Crystal record: Ni2PdO4 (Cmmm)

Ni2PdO4 was derived from Ni3O4 (Cmmm) by replacing 33.3% of the Ni by Pd in an ordered pattern.

Our DFT code relaxed the cell in r2SCAN, with our DFT code's soft PAW datasets, plane waves to 500 eV, Gaussian smearing of 0.1 eV. A copy was also relaxed with the hybrid HSE06 (our DFT code) and PBEsol (our DFT code).

Computing times, on virtual CPUs of a shared AMD EPYC server
Method | k-points | One run
r2SCAN (our DFT code) | 9×9×14 | 89 s on 2 CPUs
PBEsol (our DFT code) | 9×9×14 | 1.7 min on 1 CPU
r2SCAN+rVV10 (our DFT code) | 9×9×14 | 1.8 min on 1 CPU
HSE06 (our DFT code) | 7×7×11 | 71 s on 8 CPUs
HSE12s (our DFT code) | 7×7×11 | 81 s on 8 CPUs
PBEsol+DMFT (w2dynamics) | 14×8×8 | not given
One run is the wall time to compute the 7-atom cell from scratch, at fixed geometry with those k-points, plus any analysis of its bands, orbitals and charges, which differs between methods. DMFT's k-points and times are for primitive cells, which can have fewer atoms, and one run covers its bands and all the iterations of its loop.

Bulk Ni2PdO4 was computed with parallel spins. At its relaxed geometry under PBEsol, the lower of two antiparallel starts ends about 275 meV per magnetic atom lower, so the moment, gap and stability given are not the ground state's. That test may not hold for r2SCAN, which finds much larger moments.

The crystal is orthorhombic (Cmmm). Its primitive cell in extended XYZ format, in Å:
7
Lattice="2.9456 -4.2319 0 2.9456 4.2319 0 0 0 2.9992" pbc="T T T"
O 1.319 0 1.5
O 4.572 0 1.5
O 2.946 -2.241 0
O 2.946 2.241 0
Pd 0 0 0
Ni 1.473 2.116 1.5
Ni 1.473 -2.116 1.5

At 0 K, r2SCAN finds no imaginary vibration at the zone centre.

Method | Band gap (eV) | Formation energy (eV/atom) | Spin moment per atom (μB) | Volume per atom (Å³)
r2SCAN | 0.77 | −0.831 | 0.57 | 10.68
HSE06 | 2.47 | −0.964 | 0.57 | 10.74
PBEsol | 0.00 | −0.479 | 0.45 | 10.36

In r2SCAN the valence edge is mainly O p and Ni d; the conduction edge is mainly Pd d and O p. In VASP, PBEsol gives a formation energy of −0.524 eV/atom (while in our DFT code it gives −0.479 eV/atom). GAM in the program VASP disagrees on the formation energy, giving −0.173 eV/atom. Local-orbital PBEsol in the program CP2K has no result, as it failed a test of convergence. Dynamical mean-field theory (PBEsol+DMFT in w2dynamics; U = 8.9 eV and J = 0.93 eV on Ni d; U = 5.2 eV and J = 0.7 eV on Pd d; a static U of 8 eV on O p) describes the paramagnet at 600 K. Such results depend on U and J, and a gap is typically 0.6 eV off. The paramagnet is an insulator, whose states are 59% Pd and Ni d just below the gap and 56% just above. It has a gap of about 1.5 eV and unscreened d moments of up to 1.9 μB.